Relaxed structures: AgInPCl

Hydrostatic pressure was applied to AgInPCl. The atoms and the lattice relaxed at each pressure.

AgInPCl (P-6m2), at 2 GPa, relaxed in PBE (ABINIT):
{"group": "P-6m2", "cell": {"a": 4.592, "c": 5.54}, "sites": [["Ag", "1b", 0, 0, 0.5], ["Cl", "1a", 0, 0, 0], ["In", "1c", "1/3", "2/3", 0], ["P", "1d", "1/3", "2/3", 0.5]]}

AgInPCl (P-6m2), at 4 GPa, relaxed in PBE (ABINIT):
{"group": "P-6m2", "cell": {"a": 4.529, "c": 5.483}, "sites": [["Ag", "1b", 0, 0, 0.5], ["Cl", "1a", 0, 0, 0], ["In", "1c", "1/3", "2/3", 0], ["P", "1d", "1/3", "2/3", 0.5]]}

AgInPCl (P-6m2), at 6 GPa, relaxed in PBE (ABINIT):
{"group": "P-6m2", "cell": {"a": 4.477, "c": 5.435}, "sites": [["Ag", "1b", 0, 0, 0.5], ["Cl", "1a", 0, 0, 0], ["In", "1c", "1/3", "2/3", 0], ["P", "1d", "1/3", "2/3", 0.5]]}
